Sm3Mn4Si4 (Immm)

The starting structure is that of Sc3Cu4Si4 (Immm), with Sc replaced by Sm, and Cu replaced by Mn.

VASP relaxed the atoms and the lattice in PBE, with PBE PAW potentials (Si, Mn_pv, Sm_3), a 520 eV cutoff, Gaussian smearing of 0.1 eV and 6×4×2 k-points along the computed cell's own vectors. The spins are collinear and spin–orbit coupling is left out, so no moment has an orbital part. An atom's moment is the part within a sphere round it, so the atoms' moments needn't add up to the cell's. In a test, such moments on V to Ni lay typically 0.2 to 0.4 μB from measured ordered moments. In a test, a search of spin orders like the one below ended with antiparallel spins for three in four known antiferromagnets, and with parallel ones for seven in eight ferromagnets.

Computing times, on virtual CPUs of a shared Intel Xeon server
Method | k-points | Work | Runs | Total CPU time
PBE (VASP) | 6×4×2 | 1 cell of 22 atoms, relaxed | 9 | 7.4 h
A total includes any relaxation, mostly from another method's geometry, and further runs for band edges, spin states, other properties or references, whose cells and meshes can differ.

The 4f electrons of Sm are frozen in the core, as in Sm³⁺, so no computed moment includes theirs. By Hund's rules the free ion has 0.71 μB, from spin and orbit together, and a crystal's field can lower that. The PBE formation energy is against the pure elements, each relaxed by the same method, and has no fitted corrections. In a test on known compounds, such values lay typically 0.05 eV per atom from measured enthalpies, and over 0.18 in one case of ten. It doesn't show whether the crystal is stable against other compounds.

The crystal is orthorhombic (Immm). Its 22-atom cell in POSCAR format:
Sm3Mn4Si4
1.0
-4.1668 0 0
0 6.8134 0
0 0 -13.8015
Si Mn Sm
8 8 6
Direct
0.5 0.5 0.2823
0 0 0.2177
0.5 0.6854 0
0.5 0.3146 0
0 0 0.7823
0.5 0.5 0.7177
0 0.1854 0.5
0 0.8146 0.5
0.5 0.811 0.1759
0 0.689 0.3241
0.5 0.189 0.1759
0 0.311 0.3241
0 0.311 0.6759
0.5 0.189 0.8241
0 0.689 0.6759
0.5 0.811 0.8241
0 0.5 0.1273
0.5 0 0.3727
0 0 0
0.5 0 0.6273
0 0.5 0.8727
0.5 0.5 0.5

Spin moments in μB, without the 4f electrons of Sm, in the same order of atoms:
PBE: −0.09 −0.09 0.00 0.00 0.09 0.09 0.00 0.00 2.64 2.64 2.64 2.64 −2.64 −2.64 −2.64 −2.64 −0.02 −0.02 0.00 0.02 0.02 0.00

Net spin moment of the 22-atom cell, without the 4f electrons of Sm: PBE gives 0.00 μB
Formation energy: PBE gives −0.447 eV/atom
Volume: PBE gives 17.81 Å³ per atom

In PBE the state given has antiparallel spins that cancel, and no gap or one of under 0.1 eV. Its spins started with sizes of 4 μB on Mn. The cell was doubled to hold this order. The crystal was first relaxed from a start with parallel spins, and two other patterns of signs were then tried at that geometry. The lower lay 12 meV per atom of Mn below the first state, so it was relaxed in its turn and is the one given. The first had parallel spins, with a net moment of 20.83 μB for this cell. An order that wasn't tried may lie lower. The relaxation kept the symmetry of the atoms and their starting spins. Any distortions of under 0.02 Å were then averaged out.